Relaxed structures from a DFT study of interstitial Cu in ZnSe (F-43m)

They can include metastable forms and reference structures, such as a clean host or a free molecule. Learned potentials proposed many of the starting structures, and made any amorphous part.

A periodic cell (CuSe27Zn27, charge +1), relaxed in r2SCAN:
55
Lattice="-8.4998 0 8.4998 0 8.4998 8.4998 -8.4998 8.4998 0" pbc="T T T"
Zn -0.076 0.076 0.076
Zn -2.782 2.782 0.076
Zn -5.677 5.683 0.071
Zn -2.784 0.074 2.786
Zn -0.078 2.781 2.781
Zn -5.68 2.857 2.857
Zn -8.5 5.674 2.858
Zn -2.859 5.684 2.861
Zn -5.676 8.498 2.861
Se -4.261 4.256 4.266
Se -7.091 7.083 4.267
Se -9.926 9.919 4.287
Zn -5.676 0.074 5.681
Zn -8.501 2.858 5.673
Zn -2.854 2.86 5.686
Zn -11.293 5.681 5.678
Zn -5.678 5.674 5.679
Zn -0.069 5.692 5.69
Zn -8.496 8.497 5.684
Zn -2.865 8.504 5.673
Zn -5.684 11.296 5.681
Se -7.093 4.256 7.094
Se -9.924 7.096 7.103
Se -4.263 7.086 7.093
Se -12.751 9.929 7.108
Se -7.103 9.921 7.103
Se -9.931 12.753 7.108
Zn -5.675 2.859 8.501
Zn -8.498 5.683 8.496
Zn -2.862 5.676 8.506
Zn -11.338 8.518 8.517
Zn -5.684 8.499 8.495
Zn -8.515 11.345 8.518
Se -9.927 4.279 9.93
Se -12.751 7.1 9.935
Se -7.106 7.1 9.923
Se -15.571 9.921 9.932
Se -9.929 9.928 9.931
Se -4.282 9.917 9.928
Se -12.761 12.751 9.932
Se -7.098 12.751 9.935
Se -9.928 15.569 9.931
Zn -5.685 5.687 11.292
Zn -8.517 8.521 11.34
Zn -11.344 11.346 11.342
Se -15.618 12.737 12.738
Se -9.934 7.103 12.756
Se -12.76 9.926 12.756
Se -7.101 9.929 12.755
Se -9.927 12.751 12.758
Se -12.75 15.606 12.751
Cu -14.177 14.145 14.182
Se -9.93 9.919 15.574
Se -12.738 12.735 15.621
Se -15.604 15.611 15.613

A periodic cell (CuSe27Zn27, charge -1), relaxed in r2SCAN:
55
Lattice="-8.4998 0 8.4998 0 8.4998 8.4998 -8.4998 8.4998 0" pbc="T T T"
Zn -5.715 5.709 0.062
Zn -2.781 0.096 2.788
Zn -8.427 5.711 2.777
Se -4.237 4.231 4.241
Se -7.061 7.089 4.244
Se -9.875 9.919 4.262
Zn -8.448 2.824 5.626
Zn -5.656 0.062 5.654
Zn -5.652 5.661 5.652
Zn -0.064 5.699 5.705
Zn -8.535 8.428 5.678
Zn -11.323 11.331 5.675
Zn -5.789 11.106 5.776
Se -7.065 4.235 7.067
Se -9.95 6.999 7.069
Se -4.241 7.091 7.062
Se -12.704 9.877 7.084
Se -9.893 12.72 7.093
Se -7.182 9.79 7.196
Zn -5.636 2.81 8.436
Zn -2.767 5.713 8.416
Zn -8.481 0.046 8.476
Zn -11.306 2.827 8.479
Zn -8.468 5.662 8.491
Zn -5.67 8.42 8.545
Zn -11.234 8.513 8.535
Zn -8.594 11.253 8.598
Se -12.638 12.711 9.69
Se -9.908 4.243 9.908
Se -12.736 7.091 9.913
Se -15.549 9.93 9.906
Se -4.253 9.921 9.877
Se -7.094 12.726 9.902
Se -9.886 15.618 9.889
Se -7.028 6.975 9.977
Se -10.001 9.938 10.019
Zn -8.512 8.5 11.231
Zn -8.487 2.827 11.311
Zn -11.332 5.677 11.333
Zn -14.141 8.498 11.328
Zn -5.672 11.333 11.322
Zn -13.938 14.066 11.252
Zn -12.002 12.087 11.978
Se -9.91 7.094 12.733
Se -7.084 9.885 12.707
Se -9.73 12.744 12.665
Se -12.708 15.752 12.726
Se -12.801 9.867 12.792
Se -15.714 12.717 12.863
Cu -13.421 13.236 13.437
Zn -11.247 14.115 13.995
Zn -11.333 8.501 14.132
Se -9.905 9.93 15.54
Se -15.577 15.609 15.569
Se -12.858 12.733 15.715

A periodic cell (CuSe27Zn27, atomic moments summing to 0.6 μB), relaxed in r2SCAN:
55
Lattice="-8.4998 0 8.4998 0 8.4998 8.4998 -8.4998 8.4998 0" pbc="T T T"
Zn -2.809 2.809 0.008
Zn -5.676 5.68 0.014
Zn -2.803 0.019 2.807
Zn -5.665 2.84 2.841
Zn -0.009 2.809 2.812
Zn -8.452 5.688 2.819
Zn -2.837 5.672 2.839
Zn -5.674 8.475 2.829
Se -4.255 4.253 4.257
Se -7.088 7.093 4.269
Se -9.914 9.91 4.257
Zn -5.668 0.016 5.67
Zn -8.467 2.829 5.671
Zn -2.841 2.842 5.665
Zn -11.211 5.707 5.693
Zn -5.673 5.677 5.674
Zn -0.014 5.678 5.675
Zn -8.518 8.498 5.671
Zn -2.829 8.478 5.673
Zn -5.748 11.188 5.744
Se -7.093 4.261 7.095
Se -9.922 7.12 7.143
Se -4.266 7.094 7.091
Se -12.743 9.909 7.079
Se -9.913 12.741 7.076
Se -7.159 9.886 7.166
Zn -8.492 0.003 8.494
Zn -5.673 2.827 8.464
Zn -8.502 5.668 8.51
Zn -2.813 5.69 8.451
Zn -5.668 8.496 8.523
Zn -11.339 8.566 8.565
Zn -8.574 11.352 8.576
Se -12.757 12.774 9.804
Se -9.913 4.244 9.917
Se -12.745 7.075 9.918
Se -7.131 7.116 9.934
Se -15.571 9.907 9.91
Se -4.25 9.91 9.918
Se -7.072 12.742 9.918
Se -9.902 15.574 9.907
Se -10.02 10.012 10.025
Zn -5.679 5.696 11.219
Zn -8.56 8.564 11.339
Zn -11.51 11.524 11.507
Se -9.915 7.077 12.749
Se -7.077 9.909 12.748
Se -12.737 15.622 12.749
Se -12.79 9.835 12.788
Se -15.627 12.732 12.766
Se -9.811 12.779 12.763
Cu -13.105 13.057 13.118
Se -9.905 9.906 15.573
Se -12.762 12.735 15.631
Se -15.576 15.577 15.578

A periodic cell (CuSe27Zn27, charge +1), relaxed in r2SCAN:
55
Lattice="-8.4998 0 8.4998 0 8.4998 8.4998 -8.4998 8.4998 0" pbc="T T T"
Zn -2.833 2.836 0.002
Zn -0.023 2.839 2.849
Zn -2.851 5.656 2.856
Zn -5.711 8.474 2.859
Se -4.268 4.231 4.254
Se -7.132 7.048 4.274
Se -9.946 9.918 4.25
Zn -2.849 2.838 5.674
Zn -5.641 5.679 5.659
Zn -0.021 5.656 5.668
Zn -2.832 8.489 5.675
Zn -8.51 8.553 5.66
Zn -5.693 11.339 5.671
Cu -9.018 5.206 6.133
Se -7.054 4.229 7.109
Se -4.259 7.08 7.092
Se -9.965 7.157 7.114
Se -12.784 9.906 7.079
Se -7.098 9.919 7.093
Se -9.937 12.737 7.085
Zn -2.847 5.659 8.489
Zn -5.668 8.516 8.489
Zn -0.026 8.479 8.494
Zn -8.524 11.337 8.493
Zn -5.706 14.156 8.493
Zn -8.512 5.703 8.605
Zn -11.472 8.555 8.616
Zn -14.158 11.246 8.593
Se -9.935 4.246 9.93
Se -7.075 7.109 9.933
Se -15.631 9.878 9.946
Se -9.931 9.904 9.926
Se -4.255 9.923 9.906
Se -7.104 12.733 9.912
Se -12.779 12.754 9.92
Se -9.95 15.577 9.91
Se -12.803 7.04 9.953
Zn -5.705 5.658 11.348
Zn -8.533 8.484 11.348
Zn -2.845 8.516 11.318
Zn -11.455 11.241 11.292
Zn -5.67 11.342 11.314
Zn -8.519 14.169 11.284
Se -7.076 9.894 12.724
Se -9.957 12.711 12.683
Se -12.788 15.606 12.723
Se -9.933 7.067 12.758
Se -12.793 9.877 12.779
Se -15.603 12.74 12.758
Zn -8.479 11.235 14.146
Zn -5.705 8.484 14.177
Zn -11.475 14.199 14.16
Se -9.93 9.902 15.582
Se -12.774 12.741 15.589
Se -15.609 15.566 15.584

A periodic cell (CuSe27Zn27, charge +1), relaxed in r2SCAN:
55
Lattice="-8.4998 0 8.4998 0 8.4998 8.4998 -8.4998 8.4998 0" pbc="T T T"
Zn -8.501 5.691 2.821
Se -4.278 4.27 4.222
Se -7.09 7.101 4.232
Se -9.926 9.916 4.233
Zn -2.86 2.85 5.588
Zn -5.682 5.693 5.643
Zn -8.503 8.518 5.643
Zn -0.03 5.653 5.669
Se -12.801 9.893 6.993
Se -7.104 4.271 7.055
Se -9.914 7.091 7.061
Se -4.272 7.098 7.065
Se -7.087 9.915 7.07
Se -9.97 12.718 7.108
Zn -5.746 2.848 8.473
Zn -14.158 5.667 8.495
Zn -8.527 5.662 8.486
Zn -2.851 5.747 8.495
Zn -11.33 8.466 8.474
Zn -5.672 8.519 8.49
Zn -8.448 11.349 8.488
Zn -2.846 11.336 8.492
Cu -11.599 11.039 8.742
Se -9.93 4.246 9.902
Se -12.754 7.096 9.901
Se -7.095 7.074 9.891
Se -15.591 9.918 9.904
Se -9.849 9.9 9.949
Se -4.263 9.916 9.906
Se -12.78 12.802 9.921
Se -7.083 12.765 9.915
Se -9.923 15.598 9.918
Zn -8.522 2.834 11.308
Zn -11.347 5.666 11.3
Zn -14.17 8.515 11.314
Zn -2.848 8.521 11.316
Zn -5.668 11.342 11.305
Zn -5.776 5.723 11.42
Zn -8.451 8.404 11.422
Zn -11.334 11.361 11.391
Se -12.756 9.92 12.737
Se -7.098 9.934 12.74
Se -9.911 12.774 12.749
Se -12.747 15.573 12.743
Se -9.954 7.055 12.764
Se -15.618 12.718 12.767
Zn -5.783 8.401 14.093
Zn -11.347 8.52 14.166
Zn -14.162 11.335 14.168
Zn -8.529 11.341 14.169
Zn -11.344 14.163 14.178
Se -9.929 9.916 15.576
Se -12.757 12.746 15.579
Se -15.621 15.55 15.598
Zn -8.519 8.517 16.993

A periodic cell (CuSe27Zn27, atomic moments summing to 0.6 μB), relaxed in r2SCAN:
55
Lattice="-8.4998 0 8.4998 0 8.4998 8.4998 -8.4998 8.4998 0" pbc="T T T"
Zn -2.817 2.759 0.092
Zn -5.697 5.67 0.053
Zn -2.832 5.668 2.849
Zn -5.625 2.786 2.865
Zn -11.193 8.367 2.965
Se -7.023 7.092 4.247
Se -4.249 4.246 4.262
Se -9.879 9.989 4.288
Cu -9.838 6.846 4.576
Zn -8.507 2.832 5.683
Zn -2.838 2.858 5.684
Zn -5.654 5.669 5.677
Zn -2.835 8.497 5.679
Zn -8.439 8.575 5.697
Zn -5.682 11.304 5.682
Zn -8.505 14.158 5.682
Se -7.084 4.25 7.084
Se -9.94 7.063 7.134
Se -4.253 7.082 7.099
Se -12.762 9.917 7.083
Se -9.902 12.725 7.103
Se -7.053 9.894 7.156
Zn -5.672 2.841 8.504
Zn -8.493 5.654 8.518
Zn -2.839 5.651 8.477
Zn -11.362 8.526 8.517
Zn -8.503 11.332 8.534
Zn -5.617 8.488 8.572
Se -9.884 15.558 9.821
Se -9.917 4.244 9.93
Se -12.744 7.073 9.927
Se -7.09 7.074 9.933
Se -15.586 9.915 9.914
Se -9.925 9.908 9.933
Se -12.759 12.753 9.92
Se -4.17 9.81 10.039
Se -7.068 12.707 9.971
Zn -8.483 2.863 11.335
Zn -5.697 5.652 11.346
Zn -14.14 8.528 11.316
Zn -8.508 8.499 11.348
Zn -11.359 11.33 11.328
Zn -8.488 14.18 11.291
Se -9.916 7.072 12.768
Se -12.748 9.912 12.767
Se -7.098 9.911 12.764
Se -15.577 12.73 12.784
Se -9.948 12.716 12.779
Se -12.825 15.532 12.813
Zn -5.705 8.505 14.189
Zn -11.512 14.057 14.293
Se -9.927 9.915 15.593
Se -15.578 15.555 15.597
Se -12.802 12.648 15.703
Zn -8.484 8.51 16.963

A periodic cell (CuSe64Zn64, charge +1), relaxed in r2SCAN:
129
Lattice="-11.333 0 11.333 0 11.333 11.333 -11.333 11.333 0" pbc="T T T"
Zn -2.833 2.833 0.009
Zn -0.069 0.07 0.068
Zn -5.593 5.594 0.073
Zn -8.499 8.504 0.078
Zn -2.834 0.011 2.833
Zn -5.657 2.834 2.834
Zn -0.01 2.834 2.833
Zn -8.496 5.668 2.847
Zn -2.834 5.657 2.833
Zn -11.334 8.507 2.847
Zn -5.666 8.498 2.849
Zn -8.505 11.336 2.848
Se -12.75 12.749 4.249
Se -4.25 4.248 4.25
Se -7.082 7.083 4.254
Se -9.918 9.917 4.254
Zn -5.599 0.071 5.598
Zn -0.075 5.596 5.593
Zn -2.834 2.833 5.656
Zn -8.495 2.853 5.665
Zn -11.332 5.673 5.668
Zn -5.666 5.669 5.665
Zn -14.154 8.506 5.666
Zn -8.501 8.502 5.671
Zn -2.849 8.499 5.666
Zn -11.334 11.336 5.666
Zn -5.67 11.334 5.669
Zn -8.505 14.155 5.666
Se -7.082 4.256 7.082
Se -9.917 7.084 7.083
Se -4.254 7.082 7.083
Se -12.746 9.917 7.082
Se -7.084 9.917 7.084
Se -9.918 12.746 7.083
Se -15.577 12.756 7.089
Se -12.759 15.574 7.089
Zn -8.5 0.085 8.499
Zn -11.335 2.853 8.504
Zn -5.665 2.853 8.495
Zn -14.154 5.668 8.503
Zn -8.5 5.675 8.499
Zn -2.848 5.669 8.496
Zn -16.924 8.504 8.501
Zn -11.329 8.503 8.499
Zn -5.672 8.502 8.5
Zn -0.079 8.505 8.498
Zn -14.152 11.336 8.495
Zn -8.501 11.332 8.499
Zn -2.85 11.337 8.504
Zn -11.334 14.156 8.495
Zn -5.668 14.156 8.502
Zn -8.502 16.93 8.499
Se -9.918 4.256 9.918
Se -12.746 7.082 9.916
Se -7.083 7.084 9.916
Se -15.57 9.926 9.927
Se -9.917 9.917 9.916
Se -4.255 9.918 9.918
Se -12.749 12.75 9.916
Se -7.082 12.747 9.917
Se -18.406 12.765 9.926
Se -15.584 15.586 9.917
Se -9.926 15.573 9.925
Se -12.762 18.409 9.925
Zn -8.505 2.852 11.334
Zn -11.335 5.669 11.333
Zn -5.669 5.673 11.331
Zn -14.152 8.498 11.333
Zn -8.5 8.502 11.327
Zn -2.848 8.507 11.333
Zn -16.994 11.343 11.338
Zn -11.331 11.334 11.33
Zn -5.667 11.336 11.333
Zn -14.166 14.17 11.33
Zn -8.497 14.155 11.332
Zn -11.34 16.998 11.338
Se -12.75 4.248 12.75
Se -9.918 7.082 12.745
Se -12.749 9.918 12.748
Se -7.082 9.917 12.745
Se -9.917 12.75 12.748
Se -18.416 15.585 12.748
Se -15.584 18.419 12.748
Se -15.575 7.088 12.758
Se -18.405 9.927 12.763
Se -4.25 12.749 12.75
Se -21.244 12.756 12.757
Se -15.581 12.754 12.752
Se -12.753 15.583 12.751
Se -7.089 15.574 12.758
Se -9.925 18.408 12.762
Se -12.756 21.244 12.756
Zn -11.335 8.498 14.15
Zn -8.496 11.336 14.15
Zn -8.505 5.668 14.151
Zn -5.667 8.506 14.152
Zn -14.167 11.335 14.166
Zn -17.002 14.17 14.166
Zn -11.332 14.171 14.165
Zn -14.167 17.006 14.166
Se -12.759 7.089 15.574
Se -15.584 9.918 15.584
Se -9.929 9.928 15.568
Se -18.417 12.75 15.584
Se -12.752 12.754 15.58
Se -7.09 12.756 15.576
Se -21.244 15.575 15.575
Se -15.58 15.582 15.58
Se -9.917 15.585 15.584
Se -18.41 18.408 15.572
Se -12.749 18.418 15.584
Se -15.577 21.244 15.575
Zn -8.503 8.504 16.921
Zn -11.34 11.344 16.993
Zn -14.167 14.17 17.002
Zn -16.995 16.997 16.992
Se -12.764 9.928 18.406
Se -15.585 12.75 18.417
Se -9.927 12.766 18.406
Se -18.41 15.575 18.407
Se -12.749 15.586 18.416
Se -21.275 18.395 18.39
Se -15.573 18.408 18.408
Se -18.401 21.269 18.4
Cu -19.831 19.803 19.833
Se -12.757 12.756 21.243
Se -15.575 15.573 21.244
Se -18.39 18.394 21.276
Se -21.265 21.268 21.264

A periodic cell (CuSe64Zn64, charge +1), relaxed in r2SCAN:
129
Lattice="-11.333 0 11.333 0 11.333 11.333 -11.333 11.333 0" pbc="T T T"
Zn -2.83 0.009 2.83
Zn -0.002 2.843 2.84
Zn -5.647 2.851 2.812
Zn -11.322 8.53 2.814
Se -4.236 4.254 4.241
Se -9.922 9.94 4.243
Se -7.099 7.083 4.26
Se -12.754 12.755 4.253
Zn -5.604 5.702 5.644
Zn -2.825 2.843 5.67
Zn -8.488 8.572 5.653
Zn -11.334 11.353 5.67
Cu -8.983 5.223 6.131
Se -7.016 4.247 7.103
Se -4.233 7.104 7.086
Se -9.943 7.171 7.111
Se -12.763 9.927 7.078
Se -7.077 9.941 7.087
Se -15.582 12.746 7.081
Se -9.919 12.757 7.083
Se -12.746 15.589 7.082
Zn -11.328 2.844 8.496
Zn -2.822 5.673 8.494
Zn -17.004 8.504 8.503
Zn -5.65 8.531 8.488
Zn -14.175 11.339 8.514
Zn -8.506 11.352 8.498
Zn -11.334 14.175 8.498
Zn -5.674 14.174 8.5
Zn -8.488 5.713 8.625
Zn -11.454 8.581 8.613
Zn -16.945 14.082 8.595
Se -9.919 4.253 9.932
Se -12.782 7.066 9.947
Se -7.055 7.122 9.941
Se -15.592 9.918 9.92
Se -9.917 9.925 9.925
Se -4.24 9.931 9.912
Se -18.435 12.734 9.939
Se -12.752 12.756 9.915
Se -7.087 12.753 9.918
Se -15.58 15.594 9.923
Se -9.916 15.588 9.911
Se -12.749 18.42 9.914
Zn -11.327 0.013 11.325
Zn -14.16 2.843 11.326
Zn -16.997 5.679 11.322
Zn -19.825 8.514 11.32
Zn -2.829 8.511 11.327
Zn -16.998 11.328 11.35
Zn -11.352 11.338 11.336
Zn -5.665 11.342 11.329
Zn -14.171 14.163 11.334
Zn -8.505 14.174 11.32
Zn -11.33 17.005 11.318
Zn -11.334 5.674 11.36
Zn -14.192 8.514 11.355
Zn -8.51 8.513 11.354
Zn -19.833 14.171 11.359
Zn -16.995 17.003 11.352
Se -7.081 9.923 12.748
Se -9.918 12.745 12.745
Se -4.242 12.755 12.741
Se -12.759 15.594 12.744
Se -7.076 15.584 12.733
Se -15.582 18.43 12.747
Se -9.922 18.435 12.731
Se -12.747 21.264 12.74
Se -12.752 4.253 12.753
Se -15.594 7.085 12.758
Se -9.917 7.09 12.758
Se -18.42 9.917 12.757
Se -12.755 9.918 12.756
Se -21.256 12.756 12.757
Se -15.589 12.755 12.753
Se -18.416 15.59 12.755
Zn -11.435 14.077 14.107
Zn -8.484 17.028 14.101
Zn -14.157 5.681 14.162
Zn -8.501 5.673 14.173
Zn -16.999 8.516 14.163
Zn -11.338 8.505 14.17
Zn -5.671 8.504 14.169
Zn -14.187 11.327 14.162
Zn -8.508 11.322 14.16
Zn -19.827 11.354 14.163
Zn -17.003 14.173 14.169
Zn -14.189 17.002 14.159
Se -9.939 15.573 15.51
Se -12.748 7.088 15.584
Se -15.592 9.917 15.585
Se -9.916 9.916 15.582
Se -12.775 12.732 15.601
Se -7.055 12.734 15.553
Se -18.418 12.761 15.585
Se -21.249 15.588 15.584
Se -15.588 15.589 15.583
Se -18.416 18.419 15.583
Se -12.775 18.454 15.552
Se -15.584 21.256 15.579
Zn -11.329 5.674 16.997
Zn -14.155 8.516 16.991
Zn -8.499 8.5 16.998
Zn -11.334 11.32 16.997
Zn -16.997 11.354 16.992
Zn -8.472 14.06 16.975
Zn -19.834 14.178 17
Zn -14.192 14.17 16.999
Zn -17.008 17.005 17
Zn -11.465 17.045 16.985
Zn -14.191 19.845 17.006
Zn -16.996 22.654 17.005
Se -12.746 9.918 18.418
Se -9.917 12.745 18.417
Se -15.59 12.755 18.422
Se -18.417 15.587 18.416
Se -12.766 15.584 18.419
Se -21.247 18.419 18.413
Se -15.59 18.422 18.416
Se -18.416 21.249 18.415
Zn -11.33 8.501 19.827
Zn -14.159 11.347 19.826
Zn -19.832 17.007 19.827
Zn -14.194 17.005 19.833
Zn -19.832 22.652 19.833
Se -12.74 12.762 21.24
Se -18.417 18.42 21.247
Se -21.252 21.25 21.246
Se -15.587 15.585 21.251

A periodic cell (CuSe27Zn27, charge +1), relaxed in r2SCAN:
55
Lattice="-8.4998 0 8.4998 0 8.4998 8.4998 -8.4998 8.4998 0" pbc="T T T"
Zn -2.742 2.744 0.036
Zn -5.678 5.681 0.042
Zn -2.738 0.033 2.74
Zn -0.032 2.744 2.744
Zn -5.661 2.842 2.845
Zn -8.482 5.661 2.842
Zn -2.843 5.667 2.846
Zn -5.664 8.482 2.844
Se -4.25 4.246 4.254
Se -7.08 7.073 4.258
Se -9.912 9.906 4.258
Zn -5.683 0.041 5.684
Zn -8.485 2.839 5.668
Zn -2.841 2.842 5.663
Zn -11.201 5.716 5.702
Zn -5.667 5.665 5.67
Zn -0.036 5.682 5.679
Zn -8.489 8.494 5.656
Zn -2.841 8.483 5.669
Zn -5.705 11.206 5.704
Se -7.081 4.248 7.086
Se -9.896 7.123 7.131
Se -4.254 7.073 7.085
Se -12.743 9.92 7.085
Se -7.122 9.898 7.126
Se -9.922 12.739 7.082
Zn -5.666 2.837 8.485
Zn -8.492 5.654 8.494
Zn -2.838 5.661 8.483
Zn -11.354 8.532 8.532
Zn -5.654 8.495 8.491
Zn -8.529 11.357 8.53
Se -9.914 4.251 9.919
Se -12.742 7.079 9.929
Se -7.127 7.123 9.899
Se -15.554 9.882 9.894
Se -9.939 9.938 9.944
Se -4.254 9.907 9.918
Se -12.757 12.748 9.908
Se -7.08 12.737 9.928
Se -9.889 15.543 9.892
Zn -5.699 5.713 11.202
Zn -8.529 8.531 11.355
Zn -11.356 11.358 11.357
Se -9.924 7.08 12.747
Se -7.084 9.921 12.747
Se -15.647 12.729 12.728
Se -12.736 15.642 12.735
Se -12.752 9.899 12.757
Se -9.906 12.748 12.759
Cu -13.588 13.585 13.597
Se -9.889 9.881 15.561
Se -15.565 15.561 15.57
Se -12.725 12.727 15.655
Zn -16.981 16.979 16.985

A periodic cell (CuSe27Zn27, net moment 1 μB), relaxed in HSE06:
55
Lattice="-8.4998 0 8.4998 0 8.4998 8.4998 -8.4998 8.4998 0" pbc="T T T"
Zn -2.808 2.809 0.001
Zn -5.672 5.677 0.004
Zn -2.803 0.012 2.807
Zn -5.666 2.841 2.841
Zn -8.454 5.685 2.818
Zn -2.84 5.674 2.84
Zn -5.672 8.475 2.832
Zn -8.5 11.308 2.81
Se -9.919 9.918 4.249
Se -4.252 4.25 4.256
Se -7.087 7.089 4.266
Zn -5.667 0.008 5.668
Zn -8.469 2.83 5.671
Zn -2.841 2.841 5.669
Zn -11.2 5.716 5.699
Zn -5.669 5.675 5.671
Zn -8.519 8.5 5.664
Zn -2.832 8.479 5.671
Zn -5.756 11.173 5.752
Se -7.089 4.261 7.091
Se -4.262 7.091 7.09
Se -12.75 9.907 7.077
Se -9.909 12.748 7.071
Se -9.909 7.133 7.155
Se -7.173 9.874 7.181
Zn -8.493 0.008 8.494
Zn -5.673 2.827 8.466
Zn -8.505 5.66 8.514
Zn -2.813 5.687 8.454
Zn -5.661 8.497 8.524
Zn -11.344 8.569 8.567
Zn -8.578 11.356 8.579
Se -12.762 12.777 9.809
Se -9.922 4.238 9.926
Se -12.752 7.074 9.917
Se -7.142 7.127 9.922
Se -15.565 9.904 9.91
Se -4.244 9.918 9.923
Se -7.069 12.748 9.914
Se -9.898 15.574 9.903
Se -10.017 10.009 10.024
Zn -5.685 5.703 11.208
Zn -8.563 8.565 11.345
Zn -11.513 11.526 11.51
Se -12.736 15.614 12.747
Se -9.915 7.074 12.755
Se -12.793 9.843 12.792
Se -7.075 9.91 12.753
Se -15.614 12.728 12.764
Se -9.816 12.782 12.768
Cu -13.11 13.057 13.124
Zn -8.503 5.677 14.171
Se -9.907 9.905 15.567
Se -12.758 12.73 15.617
Se -15.579 15.581 15.581

A periodic cell (CuSe27Zn27, net moment 1 μB), relaxed in HSE06:
55
Lattice="-8.4998 0 8.4998 0 8.4998 8.4998 -8.4998 8.4998 0" pbc="T T T"
Zn -5.687 5.684 0.044
Zn -0.068 0.062 0.074
Zn -2.794 2.796 0.067
Zn -2.786 0.06 2.792
Zn -0.064 2.792 2.796
Zn -8.515 5.689 2.844
Zn -5.688 8.513 2.846
Zn -5.683 2.85 2.858
Zn -2.855 5.687 2.858
Se -4.264 4.261 4.267
Se -7.095 7.09 4.264
Se -9.93 9.934 4.276
Zn -8.503 2.85 5.676
Zn -2.855 2.851 5.684
Zn -11.315 5.683 5.671
Zn -5.679 5.685 5.68
Zn -0.038 5.682 5.686
Zn -8.513 8.512 5.671
Zn -2.847 8.513 5.685
Zn -5.682 11.3 5.678
Se -7.093 4.26 7.094
Se -9.926 7.095 7.099
Se -4.26 7.092 7.097
Se -12.768 9.916 7.089
Se -7.103 9.915 7.105
Se -9.934 12.753 7.101
Zn -5.675 2.85 8.502
Zn -8.502 5.687 8.503
Zn -2.846 5.686 8.514
Zn -11.351 8.519 8.508
Zn -5.673 8.511 8.512
Zn -8.516 11.35 8.516
Se -9.929 4.282 9.93
Se -12.759 7.095 9.934
Se -7.097 7.095 9.929
Se -15.582 9.935 9.929
Se -9.928 9.92 9.93
Se -4.273 9.932 9.931
Se -12.759 12.752 9.925
Se -7.099 12.752 9.938
Se -9.93 15.585 9.929
Zn -5.674 5.682 11.322
Zn -11.343 11.349 11.342
Zn -8.508 8.519 11.351
Se -15.63 12.712 12.728
Se -12.708 15.618 12.712
Se -9.929 7.096 12.764
Se -12.755 9.916 12.755
Se -7.087 9.916 12.772
Se -9.92 12.751 12.759
Cu -14.179 14.166 14.18
Zn -14.179 16.992 14.181
Se -9.929 9.933 15.587
Se -12.728 12.716 15.63
Se -15.647 15.618 15.652

A periodic cell (CuSe27Zn27, charge +1), relaxed in DD-RSH-CAM:
55
Lattice="-8.4998 0 8.4998 0 8.4998 8.4998 -8.4998 8.4998 0" pbc="T T T"
Zn -0.069 0.065 0.067
Zn -2.788 2.787 0.07
Zn -5.677 5.683 0.09
Zn -2.792 0.065 2.793
Zn -0.07 2.788 2.79
Zn -5.678 2.857 2.857
Zn -8.5 5.678 2.858
Zn -2.856 5.68 2.86
Zn -5.678 8.501 2.859
Se -4.26 4.256 4.265
Se -7.09 7.087 4.267
Se -9.927 9.92 4.281
Zn -5.677 0.093 5.681
Zn -8.502 2.857 5.677
Zn -2.852 2.859 5.681
Zn -11.273 5.681 5.679
Zn -5.678 5.674 5.679
Zn -0.089 5.69 5.686
Zn -8.498 8.499 5.68
Zn -2.86 8.501 5.679
Zn -5.683 11.278 5.677
Se -7.093 4.256 7.096
Se -9.92 7.102 7.109
Se -4.266 7.086 7.093
Se -12.747 9.936 7.11
Se -7.105 9.919 7.106
Se -9.933 12.75 7.108
Zn -5.678 2.857 8.505
Zn -8.501 5.679 8.5
Zn -2.857 5.681 8.502
Zn -11.337 8.521 8.52
Zn -5.68 8.501 8.498
Zn -8.518 11.342 8.519
Se -9.928 4.273 9.93
Se -12.747 7.103 9.941
Se -7.108 7.104 9.92
Se -15.581 9.919 9.93
Se -9.929 9.93 9.931
Se -4.279 9.92 9.931
Se -7.104 12.747 9.937
Se -12.752 12.751 9.921
Se -9.927 15.572 9.932
Zn -5.684 5.682 11.273
Zn -8.52 8.522 11.339
Zn -11.345 11.343 11.34
Se -15.627 12.742 12.742
Se -12.75 15.61 12.749
Se -9.937 7.104 12.751
Se -12.753 9.917 12.756
Se -7.106 9.933 12.75
Se -9.922 12.746 12.752
Cu -14.177 14.148 14.182
Se -9.928 9.921 15.578
Se -12.736 12.734 15.624
Se -15.607 15.611 15.613

A periodic cell (CuSe27Zn27, net moment 1 μB), relaxed in DD-RSH-CAM:
55
Lattice="-8.4998 0 8.4998 0 8.4998 8.4998 -8.4998 8.4998 0" pbc="T T T"
Zn -2.809 2.81 0
Zn -2.805 0.01 2.809
Zn -5.665 2.84 2.842
Zn -8.452 5.685 2.817
Zn -2.839 5.672 2.84
Zn -5.671 8.473 2.832
Zn -8.499 11.309 2.812
Se -9.919 9.919 4.248
Se -4.252 4.251 4.256
Se -7.087 7.091 4.267
Zn -5.664 0.005 5.664
Zn -8.468 2.829 5.671
Zn -2.841 2.84 5.668
Zn -11.192 5.72 5.708
Zn -5.669 5.674 5.672
Zn -8.52 8.5 5.664
Zn -2.832 8.477 5.67
Zn -5.763 11.168 5.76
Se -7.091 4.261 7.092
Se -4.263 7.093 7.09
Se -12.75 9.906 7.076
Se -9.908 12.748 7.068
Se -9.905 7.144 7.166
Se -7.185 9.87 7.192
Zn -8.493 0.007 8.494
Zn -5.673 2.826 8.465
Zn -14.169 5.674 8.501
Zn -8.506 5.659 8.515
Zn -2.812 5.687 8.452
Zn -5.661 8.497 8.525
Zn -11.345 8.573 8.572
Zn -8.582 11.357 8.583
Se -12.762 12.779 9.808
Se -9.922 4.238 9.926
Se -12.751 7.074 9.915
Se -7.152 7.138 9.918
Se -15.565 9.905 9.911
Se -4.243 9.918 9.922
Se -7.066 12.747 9.912
Se -9.9 15.575 9.904
Se -10.022 10.014 10.028
Zn -5.692 5.707 11.2
Zn -8.567 8.569 11.346
Zn -11.507 11.519 11.504
Se -12.735 15.605 12.745
Se -9.914 7.074 12.754
Se -12.795 9.847 12.794
Se -7.074 9.909 12.752
Se -15.605 12.726 12.761
Se -9.817 12.784 12.768
Cu -13.099 13.048 13.113
Zn -8.5 5.674 14.168
Se -9.909 9.907 15.567
Se -12.755 12.728 15.609
Se -15.577 15.58 15.58
